Relaxed structures from a DFT study of interstitial Ru in BaTiO3 (P4mm)

They can include metastable forms and reference structures, such as a clean host or a free molecule. Learned potentials proposed many of the starting structures, and made any amorphous part.

A periodic cell (Ba12O36RuTi12, charge +2, atomic moments summing to 2 μB), relaxed in r2SCAN:
61
Lattice="-3.972 -7.944 -4.1134 3.972 -7.944 4.1134 -7.944 3.972 4.1134" pbc="T T T"
Ti -6.035 -5.89 -2.18
O -1.977 -11.906 -2.032
O -3.952 -9.974 -2.005
Ru -3.968 -7.951 -2.038
O -5.992 -7.948 -1.992
O -1.94 -7.943 -1.985
O -7.928 -5.961 -2.025
O -3.965 -5.926 -1.977
O -1.991 -3.982 -2.025
Ba -3.966 -11.874 -0.021
Ba -0.036 -7.937 -0.016
Ba -7.963 -3.973 -0.032
Ba -3.98 -4.011 -0.011
O -1.976 -13.903 0.107
O -5.92 -9.897 0.114
O -9.925 -5.955 0.088
O -5.941 -2.007 0.124
O -1.975 -1.987 0.1
O -1.987 -9.925 0.173
O -5.953 -5.963 0.166
O -1.984 -5.957 0.166
Ba -3.958 -7.916 0.537
Ti -5.968 -9.933 1.947
Ti -9.862 -6.038 1.915
Ti -2.061 -2.054 1.937
Ti -9.87 -1.925 1.933
O -5.927 -11.923 2.042
Ti -1.957 -9.949 2.003
O 1.94 -7.94 2.015
Ti -5.989 -5.914 2.005
Ti -1.941 -5.935 2.008
Ti -5.969 -1.988 1.953
O -1.98 -11.936 2.125
O 0.013 -9.967 2.117
O -7.958 -5.958 2.108
O 0.021 -5.921 2.098
O -5.978 -3.96 2.13
O -1.97 -3.954 2.117
O -7.95 -1.97 2.087
O -3.957 -1.999 2.095
O -5.934 0.001 2.08
O -3.96 -9.953 2.169
O -5.98 -7.949 2.169
O -1.932 -7.944 2.18
O -3.962 -5.92 2.182
Ba -7.958 -7.976 4.072
Ba 0.029 -7.953 4.072
Ba -3.965 -7.939 4.118
Ba -3.98 -3.972 4.052
Ba -7.949 0.027 4.063
Ba -3.942 -0.005 4.079
O -5.982 -9.953 4.225
O -6.004 -5.969 4.198
O -1.937 -5.955 4.192
O -5.979 -1.956 4.176
Ti -6.014 -5.984 6.018
Ti -1.974 -5.998 6.019
Ti -5.997 -1.974 6
O -3.965 -6 6.122
O -3.983 -1.966 6.139
Ba -3.993 -3.993 7.722

A periodic cell (Ba12O36RuTi12, charge +4, atomic moments summing to 3.8 μB), relaxed in r2SCAN:
61
Lattice="-3.972 -7.944 -4.1134 3.972 -7.944 4.1134 -7.944 3.972 4.1134" pbc="T T T"
Ti -6.09 -5.821 -2.158
O -1.996 -11.897 -2.025
O -3.957 -9.845 -1.988
O -5.876 -7.931 -1.966
Ru -3.965 -7.936 -2.024
O -2.053 -7.933 -1.96
O -7.932 -5.962 -2.019
O -2.006 -3.966 -2.017
O -3.967 -6.026 -1.947
Ba -3.967 -11.859 -0.018
Ba -7.907 -7.933 -0.035
Ba -0.022 -7.921 -0.024
Ba -3.979 -3.989 -0.019
Ba -7.965 -3.943 -0.034
O -1.96 -13.904 0.149
O -5.914 -9.881 0.093
O -5.948 -5.951 0.146
O -9.933 -5.93 0.129
O -5.939 -1.987 0.119
O -1.959 -1.954 0.133
O -1.991 -9.902 0.158
O -1.983 -5.945 0.153
Ba -3.951 -7.886 0.595
Ti -5.959 -9.899 1.928
Ti -9.792 -6.075 1.937
Ti -2.107 -2.096 1.948
Ti -5.957 -1.939 1.938
Ti -1.948 -9.924 1.992
Ti -5.948 -5.852 1.991
Ti -1.886 -5.936 1.999
Ti -9.807 -1.845 1.955
O -1.965 -11.915 2.124
O 0.016 -9.947 2.109
O -7.958 -5.937 2.111
O 0.018 -5.911 2.096
O -5.975 -3.949 2.114
O -1.953 -3.94 2.11
O -7.951 -1.97 2.094
O -3.958 -1.972 2.091
O -5.94 0.005 2.08
O -3.96 -9.941 2.161
O -5.984 -7.968 2.161
O -1.927 -7.925 2.175
O -3.984 -5.904 2.176
Ba -3.978 -3.964 4.043
Ba -7.944 -7.967 4.068
Ba -3.96 -7.914 4.117
Ba 0.032 -7.935 4.067
Ba -7.934 0.055 4.063
O -6.005 -5.958 4.189
O -1.937 -5.944 4.176
O -5.978 -1.94 4.173
O -5.995 -9.955 4.266
Ti -1.992 -5.97 5.993
Ti -6.026 -5.943 5.996
Ti -5.976 -1.968 5.979
O -3.963 -5.987 6.117
O -6.004 -3.958 6.118
O -1.955 -3.985 6.147
O -3.996 -1.959 6.129
Ba -3.984 -3.98 7.657

A periodic cell (Ba12O36RuTi12), relaxed in r2SCAN:
61
Lattice="-3.972 -7.944 -4.1134 3.972 -7.944 4.1134 -7.944 3.972 4.1134" pbc="T T T"
Ti -5.938 -5.973 -2.172
O -1.979 -11.907 -2.042
Ru -3.959 -7.938 -2.033
O -7.939 -5.959 -2.026
O -3.971 -5.856 -1.978
O -1.988 -3.969 -2.045
Ba -3.946 -11.889 0.002
Ba -0.044 -7.932 0.001
Ba -7.939 -3.985 -0.044
Ba -3.962 -3.995 0.023
O -1.973 -13.904 0.098
O -5.917 -9.897 0.114
O -9.937 -5.954 0.07
O -5.935 -2.015 0.115
O -1.974 -1.988 0.094
O -1.985 -9.927 0.171
O -5.95 -5.963 0.16
O -1.984 -5.953 0.162
Ba -3.94 -7.918 0.555
Ti -9.956 -5.949 1.92
Ti -9.954 -2.016 1.929
O -5.918 -11.923 2.024
Ti -1.945 -9.982 2.018
Ti -5.961 -9.934 1.957
O 1.918 -7.931 1.992
Ti -6.023 -5.92 2.011
Ti -1.953 -5.907 2.022
Ti -5.969 -1.991 1.962
Ti -1.986 -1.979 1.953
O -1.986 -11.925 2.128
O 0.01 -9.973 2.119
O -7.951 -5.965 2.099
O 0.017 -5.913 2.103
O -9.818 -3.975 2.116
O -5.986 -3.965 2.136
O -1.976 -3.962 2.124
O 0.005 -2.079 2.114
O -7.938 -1.964 2.077
O -3.968 -2.007 2.103
O -5.934 0.001 2.082
O -2.072 -0.001 2.125
O -3.968 -9.967 2.185
O -5.992 -7.953 2.184
O -1.91 -7.944 2.199
O -3.962 -5.901 2.201
Ba -3.971 -3.956 4.048
Ba -7.973 0.012 4.046
Ba -7.979 -7.964 4.062
Ba -3.955 -7.957 4.124
Ba 0.035 -7.96 4.073
Ba -3.951 0.002 4.091
O -5.99 -9.959 4.198
O -6.011 -5.971 4.185
O -1.93 -5.955 4.187
O -5.989 -1.948 4.168
Ti -5.995 -6.016 6.02
Ti -1.927 -5.999 6.026
Ti -6.002 -1.944 6.007
O -3.974 -6.021 6.098
O -3.983 -1.949 6.118
Ba -4.006 -3.993 7.697

A periodic cell (Ba12O36RuTi12, charge +1, atomic moments summing to 1 μB), relaxed in r2SCAN:
61
Lattice="-3.972 -7.944 -4.1134 3.972 -7.944 4.1134 -7.944 3.972 4.1134" pbc="T T T"
Ti -5.975 -5.946 -2.166
O -1.97 -11.914 -2.033
Ru -3.947 -7.947 -2.04
O -7.933 -5.951 -2.021
O -3.972 -5.866 -1.98
O -1.98 -3.971 -2.03
Ba -3.949 -11.896 -0.006
Ba -0.033 -7.934 -0.005
Ba -7.942 -3.978 -0.043
Ba -3.971 -3.987 0.016
O -1.962 -13.916 0.112
O -5.912 -9.893 0.109
O -9.943 -5.943 0.091
O -5.939 -2.007 0.118
O -1.964 -1.976 0.102
O -1.995 -9.917 0.164
O -5.943 -5.969 0.159
O -1.992 -5.964 0.156
Ba -3.954 -7.914 0.527
Ti -5.967 -9.933 1.947
Ti -9.932 -5.973 1.928
Ti -9.928 -1.991 1.938
Ti -2.014 -2 1.95
O -5.927 -11.918 2.037
Ti -1.959 -9.967 2.009
O 1.94 -7.939 2.009
Ti -6.018 -5.918 2.007
Ti -1.959 -5.915 2.013
Ti -5.971 -1.99 1.957
O -1.987 -11.927 2.124
O 0.013 -9.964 2.112
O -7.949 -5.974 2.104
O 0.018 -5.926 2.098
O -9.812 -3.976 2.117
O -5.984 -3.965 2.13
O -1.981 -3.966 2.119
O 0.007 -2.084 2.108
O -7.939 -1.958 2.085
O -3.962 -2.005 2.104
O -5.935 0.006 2.086
O -2.057 -0.003 2.125
O -3.966 -9.952 2.17
O -5.981 -7.956 2.172
O -1.933 -7.948 2.182
O -3.963 -5.926 2.186
Ba -3.977 -3.968 4.04
Ba -7.974 -7.966 4.065
Ba -3.961 -7.952 4.122
Ba 0.026 -7.957 4.077
Ba -7.966 0.016 4.055
Ba -3.958 0.01 4.08
O -5.995 -9.963 4.22
O -6.003 -5.972 4.191
O -1.934 -5.955 4.188
O -5.98 -1.953 4.175
Ti -6.004 -6.004 6.019
Ti -1.946 -5.997 6.019
Ti -6.002 -1.951 6.007
O -3.96 -6.001 6.114
O -3.974 -1.963 6.129
Ba -4.003 -3.993 7.707

A periodic cell (Ba12O36RuTi12, charge +3, atomic moments summing to 2.8 μB), relaxed in r2SCAN:
61
Lattice="-3.972 -7.944 -4.1134 3.972 -7.944 4.1134 -7.944 3.972 4.1134" pbc="T T T"
Ti -6.066 -5.863 -2.184
O -1.996 -11.899 -2.036
O -3.956 -9.885 -1.999
Ru -3.968 -7.95 -2.023
O -5.905 -7.948 -1.983
O -2.029 -7.946 -1.971
O -7.922 -5.976 -2.024
O -3.969 -6.015 -1.96
O -2.01 -3.993 -2.025
Ba -3.967 -11.861 -0.018
Ba -7.901 -7.948 -0.039
Ba -0.048 -7.938 -0.02
Ba -7.966 -3.974 -0.036
Ba -3.981 -4.025 -0.012
O -1.975 -13.905 0.118
O -5.917 -9.894 0.108
O -9.925 -5.953 0.098
O -5.936 -2.014 0.126
O -1.973 -1.987 0.109
O -1.984 -9.93 0.186
O -5.957 -5.96 0.174
O -1.979 -5.952 0.175
Ba -3.947 -7.916 0.664
Ti -5.972 -9.93 1.935
Ti -9.825 -6.066 1.912
Ti -2.087 -2.089 1.931
Ti -5.964 -1.984 1.949
Ti -9.836 -1.889 1.931
Ti -1.95 -9.955 2.015
O 1.91 -7.943 1.981
Ti -5.973 -5.896 2.008
Ti -1.912 -5.94 2.014
O -1.964 -11.945 2.131
O 0.017 -9.98 2.122
O -7.971 -5.943 2.112
O 0.023 -5.911 2.098
O -5.984 -3.953 2.134
O -1.949 -3.945 2.118
O -7.959 -1.981 2.086
O -3.954 -1.991 2.093
O -5.932 -0.006 2.076
O -3.954 -9.975 2.189
O -6.002 -7.954 2.185
O -1.9 -7.942 2.202
O -3.97 -5.888 2.2
Ba -3.981 -3.97 4.046
Ba -7.961 -7.98 4.066
Ba 0.034 -7.954 4.071
Ba -3.959 -7.937 4.123
Ba -7.946 0.034 4.055
O -5.99 -9.961 4.24
O -6.016 -5.975 4.191
O -1.929 -5.955 4.182
O -5.987 -1.947 4.165
Ti -6.034 -5.976 5.998
Ti -1.983 -6.003 6
Ti -6.002 -1.973 5.978
O -3.963 -6.027 6.097
O -1.94 -3.984 6.135
O -3.993 -1.946 6.113
Ba -4.001 -3.992 7.605

A periodic cell (Ba12O36RuTi12, charge +2, atomic moments summing to 1.9 μB), relaxed in r2SCAN:
61
Lattice="-3.972 -7.944 -4.1134 3.972 -7.944 4.1134 -7.944 3.972 4.1134" pbc="T T T"
Ti -6.04 -5.913 -2.178
O -1.993 -11.908 -2.036
O -3.937 -9.887 -1.996
O -1.9 -7.966 -1.966
O -5.874 -7.942 -1.983
Ru -3.877 -7.893 -2.032
O -7.914 -5.988 -2.018
O -1.99 -3.991 -2.031
O -3.978 -5.911 -1.949
Ba -3.965 -11.887 -0.018
Ba -0.045 -7.964 0.002
Ba -7.961 -4.001 -0.037
Ba -3.981 -4.029 0.021
O -1.975 -13.918 0.118
O -5.916 -9.912 0.119
O -9.926 -5.971 0.09
O -5.936 -2.027 0.125
O -1.967 -1.996 0.097
O -1.992 -9.945 0.194
O -5.957 -5.983 0.185
O -1.991 -5.978 0.171
Ba -3.966 -7.95 0.629
Ti -5.976 -9.965 1.948
Ti -9.875 -6.054 1.91
Ti -2.063 -2.069 1.938
Ti -9.933 -2 1.929
Ti -1.957 -9.995 2.024
O 1.909 -7.933 1.981
Ti -1.94 -5.967 2.018
Ti -6.007 -5.934 2.02
Ti -6.018 -2.012 1.962
O -1.985 -11.948 2.138
O 0.007 -9.99 2.125
O -7.959 -5.984 2.114
O 0.019 -5.923 2.095
O -5.977 -3.972 2.139
O -1.948 -3.946 2.119
O -7.937 -1.969 2.08
O -3.927 -1.991 2.099
O -5.917 -0.009 2.078
O -3.965 -9.985 2.196
O -5.996 -7.971 2.196
O -1.921 -7.945 2.202
O -3.958 -5.922 2.201
Ba -3.983 -3.99 4.037
Ba -7.98 -7.998 4.057
Ba -3.972 -7.972 4.135
Ba 0.029 -7.976 4.076
Ba -7.967 0.001 4.058
Ba -3.933 -0.024 4.076
O -6.005 -9.989 4.232
O -6.015 -5.993 4.199
O -1.925 -5.968 4.186
O -5.983 -1.959 4.158
Ti -6.033 -6.056 6.018
Ti -1.978 -6.033 6.008
Ti -6.009 -2.001 5.983
O -3.951 -6.043 6.094
O -1.943 -3.995 6.144
O -3.988 -1.969 6.12
Ba -4.026 -4.03 7.629

A periodic cell (Ba26O78RuTi26, charge +2, atomic moments summing to 2 μB), relaxed in r2SCAN:
131
Lattice="11.9159 3.972 0 0 11.9159 -4.1134 3.972 0 12.3402" pbc="T T T"
Ti 2.054 9.857 -2.159
Ti 9.931 9.915 -2.158
Ti 9.85 13.822 -2.166
Ti 5.973 9.941 -2.146
O 1.985 7.96 -1.994
O 5.947 7.96 -1.993
O 3.954 9.935 -1.996
O 7.938 9.949 -2.002
O 11.913 9.945 -1.999
O 2.018 11.922 -1.967
O 5.942 11.928 -1.993
O 9.921 11.929 -1.997
O 7.948 13.894 -2.005
O 11.91 13.868 -1.97
Ba 3.984 3.986 -0.047
Ba 7.948 3.973 -0.041
Ba 3.976 7.941 -0.012
Ba 11.911 7.937 -0.039
Ba 7.921 7.957 -0.04
Ba 3.954 11.915 0.009
Ba 7.922 11.908 -0.009
Ba 11.909 11.93 -0.002
O 1.981 1.988 0.118
O 5.953 1.984 0.123
O 1.98 5.955 0.12
O 5.96 5.954 0.115
O 9.931 5.955 0.111
O 5.948 9.93 0.116
O 9.928 9.929 0.117
O 1.974 9.931 0.169
O 9.927 13.902 0.166
Ti 2.05 2.063 1.946
Ti 9.844 6.031 1.941
Ti 5.948 1.984 1.957
Ti 5.923 5.95 1.955
Ti 1.966 5.968 1.955
Ti 2.015 9.887 2.011
Ti 5.963 9.917 1.961
Ti 9.922 9.941 1.951
Ti 9.883 13.87 2.008
O 3.963 1.994 2.11
O 1.989 3.959 2.112
O 5.967 3.964 2.11
O 9.889 3.97 2.139
Ru 11.911 3.974 2.093
O 3.975 5.938 2.103
O 7.956 5.954 2.105
O 11.916 5.997 2.138
O 1.992 7.915 2.122
O 5.962 7.926 2.1
O 9.924 7.928 2.108
O 3.977 9.904 2.126
O 7.947 9.915 2.1
O 11.915 9.911 2.109
O 5.95 11.91 2.108
O 9.916 11.892 2.124
O 7.933 13.886 2.122
O 11.909 13.86 2.186
Ba 3.974 11.911 4.047
Ba 3.982 3.975 4.101
Ba 7.954 3.972 4.113
Ba 3.981 7.919 4.089
Ba 7.942 7.933 4.086
Ba 11.909 7.926 4.115
Ba 7.932 11.9 4.088
Ba 11.897 11.89 4.091
O 5.955 1.989 4.23
O 5.964 5.953 4.228
O 5.978 9.903 4.191
O 9.924 9.915 4.231
O 13.899 9.916 4.229
O 9.907 13.882 4.239
O 13.891 13.857 4.204
O 1.977 1.987 4.283
O 9.931 5.952 4.283
Ba 11.912 3.974 4.671
Ti 5.983 9.881 6.02
Ti 13.861 13.851 6.027
Ti 5.956 1.984 6.071
Ti 5.945 5.948 6.067
Ti 9.883 6.006 6.125
Ti 13.932 6.004 6.126
O 3.976 9.892 6.146
Ti 9.923 9.938 6.066
Ti 13.893 9.925 6.064
O 5.99 11.924 6.143
Ti 9.911 13.898 6.069
O 3.979 2.003 6.241
O 5.964 3.981 6.22
O 3.974 5.971 6.22
O 7.933 5.972 6.243
O 5.966 7.948 6.212
O 9.912 7.955 6.245
O 13.912 7.963 6.24
O 7.938 9.924 6.212
O 11.91 9.927 6.222
O 9.915 11.914 6.227
O 13.889 11.913 6.218
O 11.913 13.889 6.211
O 9.894 3.964 6.305
O 13.926 3.969 6.305
O 11.91 5.994 6.303
Ba 3.967 11.914 7.723
Ba 3.979 3.995 8.199
Ba 7.946 3.988 8.203
Ba 3.968 7.957 8.187
Ba 7.941 7.95 8.2
Ba 11.895 7.967 8.204
Ba 7.924 11.915 8.186
Ba 11.893 11.902 8.182
O 5.976 2.011 8.308
Ba 11.9 3.975 8.27
O 13.895 6.002 8.321
O 5.947 9.938 8.35
O 13.901 13.903 8.343
O 5.952 5.975 8.352
O 9.908 5.981 8.356
O 9.914 9.943 8.357
O 13.899 9.945 8.351
Ti 5.982 2.009 10.13
Ti 13.862 5.991 10.143
Ti 5.948 5.943 10.185
Ti 9.907 5.973 10.192
O 3.975 2.032 10.263
O 7.941 2.002 10.331
O 5.963 3.986 10.326
O 9.933 3.978 10.336
O 13.866 3.977 10.258
O 7.937 5.973 10.345
O 11.916 5.98 10.326
O 13.891 7.961 10.332

A periodic cell (Ba26O78RuTi26, charge +4, atomic moments summing to 3.8 μB), relaxed in r2SCAN:
131
Lattice="11.9159 3.972 0 0 11.9159 -4.1134 3.972 0 12.3402" pbc="T T T"
Ti 6.026 9.949 -2.165
Ti 9.965 9.884 -2.173
Ti 9.799 13.765 -2.157
Ti 2.128 9.8 -2.14
O 1.972 7.961 -1.994
O 5.951 7.969 -2.009
O 11.913 9.943 -2.006
O 3.96 9.958 -1.999
O 7.944 9.957 -2.017
O 5.952 11.938 -2.004
O 9.939 11.934 -2.001
O 7.95 13.916 -2.008
O 11.906 13.979 -1.955
O 1.911 11.922 -1.943
Ba 3.994 3.998 -0.069
Ba 7.94 3.985 -0.062
Ba 11.915 7.944 -0.052
Ba 7.919 7.96 -0.061
Ba 3.995 7.937 -0.015
Ba 3.978 11.918 0.014
Ba 7.917 11.905 -0.01
Ba 11.91 11.932 -0.003
O 5.956 1.988 0.119
O 9.951 5.947 0.134
O 1.981 5.958 0.116
O 5.963 5.955 0.105
O 1.972 9.941 0.136
O 5.954 9.93 0.107
O 9.932 9.932 0.105
O 9.932 13.912 0.139
O 1.971 1.977 0.155
Ti 5.956 1.989 1.945
Ti 1.947 6.004 1.945
Ti 5.888 5.95 1.944
Ti 5.976 9.914 1.948
Ti 9.916 9.98 1.936
Ti 2.114 2.13 1.967
Ti 9.79 6.097 1.955
Ti 2.034 9.903 1.994
Ti 9.882 13.892 1.995
O 3.966 1.979 2.114
O 1.976 3.961 2.116
O 5.964 3.957 2.103
Ru 11.915 3.975 2.096
O 3.978 5.935 2.093
O 7.96 5.936 2.101
O 1.993 7.921 2.102
O 5.968 7.921 2.087
O 9.947 7.932 2.105
O 3.971 9.904 2.105
O 7.953 9.911 2.085
O 11.923 9.919 2.094
O 5.951 11.909 2.09
O 9.92 11.89 2.103
O 7.935 13.884 2.105
O 10.002 3.975 2.154
O 11.921 5.888 2.159
O 11.908 13.863 2.166
O 13.929 15.883 2.175
Ba 3.979 11.912 4.022
Ba 3.997 3.991 4.106
Ba 7.947 3.981 4.116
Ba 3.986 7.924 4.077
Ba 7.936 7.943 4.081
Ba 11.912 7.948 4.12
Ba 7.936 11.905 4.073
Ba 11.897 11.902 4.077
O 5.96 1.992 4.224
O 5.967 5.956 4.221
O 5.979 9.908 4.177
O 9.926 9.922 4.218
O 13.905 9.926 4.22
O 9.909 13.883 4.229
O 13.894 13.859 4.184
O 1.978 1.987 4.256
O 9.94 5.95 4.253
Ba 11.921 3.991 4.728
Ti 5.996 9.878 5.999
Ti 13.902 9.937 6.05
Ti 9.931 9.956 6.049
Ti 13.865 13.846 6.002
Ti 5.971 1.987 6.059
Ti 5.95 5.95 6.056
Ti 9.883 6.038 6.108
Ti 13.955 6.029 6.113
O 3.975 9.902 6.135
O 5.99 11.938 6.131
Ti 9.919 13.909 6.057
O 3.972 2.006 6.221
O 5.97 3.985 6.204
O 3.977 5.974 6.211
O 7.938 5.974 6.226
O 5.968 7.961 6.205
O 9.915 7.95 6.223
O 13.915 7.965 6.221
O 7.937 9.93 6.201
O 11.914 9.928 6.204
O 9.916 11.914 6.216
O 13.894 11.922 6.21
O 11.92 13.894 6.205
O 9.895 3.948 6.29
O 11.903 5.996 6.289
Ba 3.969 11.919 7.642
Ba 3.991 3.994 8.181
Ba 7.956 3.993 8.189
Ba 3.979 7.951 8.168
Ba 7.953 7.953 8.18
Ba 11.902 7.968 8.184
Ba 7.938 11.915 8.169
Ba 11.895 11.897 8.155
O 5.982 2.016 8.289
Ba 11.902 3.98 8.27
O 5.957 5.976 8.345
O 9.913 5.984 8.341
O 13.9 6.006 8.302
O 9.922 9.947 8.342
O 13.907 9.945 8.342
O 5.935 9.96 8.38
O 13.915 13.922 8.368
Ti 5.996 2.006 10.103
Ti 13.863 5.984 10.119
O 13.872 3.985 10.246
Ti 5.964 5.916 10.172
Ti 9.912 5.986 10.174
O 3.981 2.037 10.252
O 7.94 2.005 10.325
O 5.962 3.99 10.321
O 9.938 3.982 10.325
O 7.937 5.98 10.332
O 11.925 5.985 10.314
O 13.898 7.964 10.322

A periodic cell (Ba26O78RuTi26), relaxed in r2SCAN:
131
Lattice="11.9159 3.972 0 0 11.9159 -4.1134 3.972 0 12.3402" pbc="T T T"
Ti 1.97 9.947 -2.162
Ti 9.916 9.963 -2.153
Ti 9.922 13.909 -2.171
Ti 5.933 9.945 -2.141
O 1.992 7.941 -2
O 5.956 7.946 -1.99
O 3.974 9.92 -2
O 7.942 9.939 -2
O 11.916 9.935 -1.998
O 2.086 11.919 -1.974
O 5.944 11.918 -1.994
O 9.918 11.914 -2.006
O 11.909 13.814 -1.973
O 7.94 13.889 -2.013
Ba 11.919 7.936 -0.051
Ba 3.973 3.973 -0.025
Ba 7.948 3.967 -0.048
Ba 3.968 7.945 -0.02
Ba 7.939 7.948 -0.033
Ba 3.963 11.916 0.011
Ba 7.938 11.918 -0.027
Ba 11.91 11.925 0.008
O 1.981 1.979 0.1
O 5.955 1.981 0.108
O 9.939 5.949 0.087
O 1.982 5.955 0.111
O 5.963 5.952 0.103
O 5.952 9.931 0.115
O 9.932 9.931 0.111
O 1.976 9.934 0.171
O 9.927 13.905 0.173
Ti 1.981 1.977 1.942
Ti 5.971 5.942 1.948
Ti 9.936 5.947 1.928
Ti 9.934 9.9 1.95
Ti 5.949 1.983 1.956
Ti 1.989 5.921 1.953
Ti 2.023 9.868 2.018
Ti 5.976 9.91 1.96
Ti 9.888 13.851 2.017
O 3.98 2.002 2.104
O 1.998 3.979 2.105
O 5.972 3.973 2.107
O 9.841 3.974 2.134
Ru 11.922 3.979 2.088
O 3.98 5.948 2.101
O 7.944 5.966 2.094
O 11.916 6.058 2.13
O 2.001 7.924 2.12
O 5.962 7.938 2.096
O 9.918 7.948 2.097
O 3.98 9.908 2.127
O 7.942 9.924 2.098
O 11.915 9.922 2.108
O 5.948 11.915 2.111
O 9.909 11.896 2.127
O 7.929 13.885 2.125
O 11.905 13.841 2.201
Ba 3.976 3.963 4.08
Ba 7.952 3.967 4.114
Ba 3.987 7.91 4.078
Ba 7.961 7.92 4.07
Ba 11.912 7.928 4.114
Ba 3.983 11.911 4.057
Ba 7.939 11.895 4.086
Ba 11.9 11.882 4.085
O 5.957 1.99 4.235
O 5.968 5.954 4.231
O 5.988 9.894 4.185
O 9.927 9.911 4.24
O 13.901 9.917 4.234
O 9.906 13.877 4.241
O 13.891 13.851 4.197
O 1.981 1.987 4.288
O 9.933 5.953 4.294
Ba 11.912 3.968 4.705
Ti 5.995 9.88 6.019
Ti 13.87 13.852 6.026
Ti 5.96 1.98 6.081
Ti 5.947 5.944 6.072
Ti 9.881 5.999 6.137
Ti 13.93 5.996 6.135
O 3.971 9.863 6.121
Ti 9.932 9.934 6.079
Ti 13.897 9.922 6.073
O 6.019 11.918 6.119
Ti 9.917 13.899 6.076
O 3.987 2.012 6.246
O 5.967 3.988 6.221
O 3.977 5.976 6.22
O 7.932 5.981 6.248
O 5.972 7.947 6.212
O 13.92 7.969 6.242
O 7.941 9.916 6.214
O 11.912 9.923 6.228
O 9.916 11.906 6.232
O 13.882 11.908 6.218
O 11.91 13.877 6.206
O 2.036 0.007 6.321
O 9.87 3.97 6.321
O 11.916 6.02 6.316
O 9.91 7.956 6.254
Ba 3.974 11.913 7.682
Ba 3.981 4.001 8.212
Ba 7.94 3.993 8.215
Ba 3.968 7.959 8.188
Ba 7.928 7.962 8.223
Ba 11.895 7.974 8.221
Ba 7.928 11.917 8.187
Ba 11.904 11.918 8.21
O 5.985 2.014 8.301
Ba 11.899 3.973 8.261
O 5.952 5.976 8.348
O 13.895 6.008 8.315
O 5.946 9.939 8.333
O 13.901 9.946 8.342
O 13.905 13.908 8.324
O 9.908 5.982 8.359
O 9.917 9.941 8.352
Ti 5.986 2.027 10.134
Ti 13.864 6.007 10.146
O 3.981 2.048 10.239
O 13.845 3.97 10.23
Ti 5.939 5.992 10.193
Ti 9.903 5.977 10.201
O 7.948 1.999 10.333
O 5.974 3.978 10.326
O 9.938 3.968 10.335
O 7.948 5.962 10.348
O 11.918 5.976 10.323
O 13.889 7.954 10.331

A periodic cell (Ba26O78RuTi26, charge +1, atomic moments summing to 1 μB), relaxed in r2SCAN:
131
Lattice="11.9159 3.972 0 0 11.9159 -4.1134 3.972 0 12.3402" pbc="T T T"
Ti 1.994 9.917 -2.156
Ti 9.916 9.945 -2.158
Ti 9.895 13.88 -2.164
Ti 5.944 9.941 -2.148
O 1.994 7.945 -1.997
O 5.952 7.947 -1.995
O 3.967 9.916 -1.998
O 7.937 9.938 -2.003
O 11.911 9.94 -2.002
O 2.085 11.919 -1.976
O 5.939 11.92 -1.998
O 9.911 11.918 -2.002
O 11.908 13.811 -1.977
O 7.941 13.886 -2.009
Ba 3.973 3.973 -0.033
Ba 7.944 3.969 -0.042
Ba 3.967 7.945 -0.019
Ba 7.932 7.948 -0.036
Ba 11.911 7.94 -0.046
Ba 3.962 11.916 0.006
Ba 7.929 11.915 -0.025
Ba 11.909 11.918 0.004
O 1.967 1.973 0.116
O 5.953 1.984 0.112
O 9.943 5.942 0.102
O 1.98 5.952 0.113
O 5.958 5.953 0.107
O 5.951 9.931 0.112
O 9.927 9.93 0.112
O 1.962 9.942 0.16
O 9.935 13.912 0.161
Ti 5.95 5.948 1.949
Ti 9.9 5.974 1.936
Ti 9.924 9.915 1.949
Ti 1.998 2.001 1.951
Ti 5.945 1.985 1.955
Ti 1.978 5.936 1.951
Ti 2.013 9.878 2.006
Ti 5.968 9.914 1.954
Ti 9.886 13.865 2.007
O 3.973 2.007 2.107
O 1.998 3.972 2.109
O 5.97 3.974 2.108
O 9.844 3.972 2.133
Ru 11.924 3.974 2.079
O 3.976 5.949 2.101
O 7.948 5.968 2.098
O 11.91 6.053 2.13
O 1.99 7.925 2.116
O 5.958 7.938 2.098
O 9.912 7.941 2.102
O 3.974 9.913 2.119
O 7.942 9.926 2.098
O 11.912 9.916 2.107
O 5.947 11.916 2.106
O 9.914 11.901 2.121
O 11.906 13.867 2.184
Ba 3.972 11.912 4.046
Ba 3.974 3.968 4.085
Ba 7.947 3.972 4.11
Ba 3.978 7.92 4.08
Ba 7.949 7.924 4.072
Ba 11.908 7.933 4.114
Ba 7.932 11.903 4.084
Ba 11.896 11.889 4.084
O 5.954 1.991 4.231
O 5.961 5.956 4.231
O 5.978 9.902 4.187
O 9.922 9.917 4.236
O 13.898 9.92 4.232
O 9.907 13.883 4.239
O 13.889 13.858 4.199
O 1.966 1.978 4.277
O 9.937 5.947 4.285
Ba 11.903 3.975 4.656
Ti 5.984 9.883 6.016
Ti 13.862 13.854 6.023
Ti 5.954 1.983 6.073
Ti 5.94 5.948 6.07
Ti 9.878 6.005 6.13
Ti 13.922 6 6.124
O 3.972 9.889 6.138
Ti 9.924 9.941 6.074
Ti 13.891 9.926 6.069
O 5.988 11.92 6.137
Ti 9.909 13.901 6.073
O 3.977 2.005 6.236
O 7.933 1.975 6.231
O 5.961 3.984 6.22
O 3.972 5.973 6.22
O 7.934 5.974 6.242
O 5.964 7.948 6.214
O 9.911 7.955 6.245
O 13.911 7.962 6.235
O 7.935 9.923 6.212
O 11.909 9.927 6.223
O 9.915 11.912 6.228
O 13.887 11.913 6.219
O 11.913 13.886 6.21
O 9.894 3.969 6.306
O 13.922 3.972 6.301
O 11.913 5.994 6.303
Ba 3.964 11.912 7.718
Ba 3.975 4 8.204
Ba 7.942 3.989 8.207
Ba 3.966 7.958 8.187
Ba 7.927 7.962 8.215
Ba 11.893 7.97 8.21
Ba 7.927 11.915 8.186
Ba 11.897 11.912 8.2
O 5.973 2.011 8.304
Ba 11.896 3.975 8.266
O 5.949 5.974 8.348
O 13.894 6.001 8.315
O 5.934 9.948 8.347
O 9.914 9.94 8.349
O 13.898 9.945 8.344
O 13.911 13.915 8.338
O 9.907 5.98 8.355
Ti 5.976 2.017 10.131
Ti 13.858 6 10.141
O 13.864 3.972 10.249
Ti 5.939 5.975 10.188
Ti 9.899 5.975 10.196
O 3.975 2.027 10.256
O 7.939 1.997 10.332
O 5.962 3.977 10.327
O 9.933 3.971 10.337
O 7.941 5.962 10.344
O 11.917 5.971 10.325
O 13.891 7.951 10.331
